Relaxed structures: PbWO4

In PbWO4, a fraction x of the W atoms was replaced by Mo. Every composition used one cell of 12 atoms with 2 of these sites, and the atoms and the lattice relaxed.

PbWO4 (I41/a), relaxed in LAK (VASP):
{"group": "I4_1/a", "origin": 2, "cell": {"a": 5.516, "c": 12.125}, "sites": [["O", "16f", 0.1414, 0.4827, 0.7073], ["Pb", "4a", 0, 0.25, 0.125], ["W", "4b", 0, 0.25, 0.625]]}

Pb2MoWO8 (I-4), relaxed in r2SCAN (VASP):
{"group": "I-4", "cell": {"a": 5.475, "c": 12.037}, "sites": [["Mo", "2a", 0, 0, 0], ["O", "8g", 0.1411, 0.2311, 0.9181], ["O", "8g", 0.1412, 0.7344, 0.3324], ["Pb", "2b", 0, 0, 0.5], ["Pb", "2d", 0, 0.5, 0.75], ["W", "2c", 0, 0.5, 0.25]]}

Pb2MoWO8 (I-4), relaxed in LAK (VASP):
{"group": "I-4", "cell": {"a": 5.501, "c": 12.142}, "sites": [["Mo", "2a", 0, 0, 0], ["O", "8g", 0.1396, 0.2314, 0.9187], ["O", "8g", 0.1399, 0.7347, 0.3319], ["Pb", "2b", 0, 0, 0.5], ["Pb", "2d", 0, 0.5, 0.75], ["W", "2c", 0, 0.5, 0.25]]}

Pb2MoWO8 (I-4), relaxed in PBE (CP2K):
{"group": "I-4", "cell": {"a": 5.527, "c": 12.379}, "sites": [["Mo", "2a", 0, 0, 0], ["O", "8g", 0.1352, 0.7343, 0.33], ["O", "8g", 0.1359, 0.2345, 0.9198], ["Pb", "2b", 0, 0, 0.5], ["Pb", "2d", 0, 0.5, 0.75], ["W", "2c", 0, 0.5, 0.25]]}

PbMoO4 (I41/a), relaxed in LAK (VASP):
{"group": "I4_1/a", "origin": 2, "cell": {"a": 5.486, "c": 12.153}, "sites": [["Mo", "4b", 0, 0.25, 0.625], ["O", "16f", 0.1379, 0.4834, 0.7061], ["Pb", "4a", 0, 0.25, 0.125]]}

PbMoO4 (I41/a), relaxed in PBE (CP2K):
{"group": "I4_1/a", "origin": 2, "cell": {"a": 5.512, "c": 12.417}, "sites": [["Mo", "4b", 0, 0.25, 0.625], ["O", "16f", 0.135, 0.486, 0.7048], ["Pb", "4a", 0, 0.25, 0.125]]}
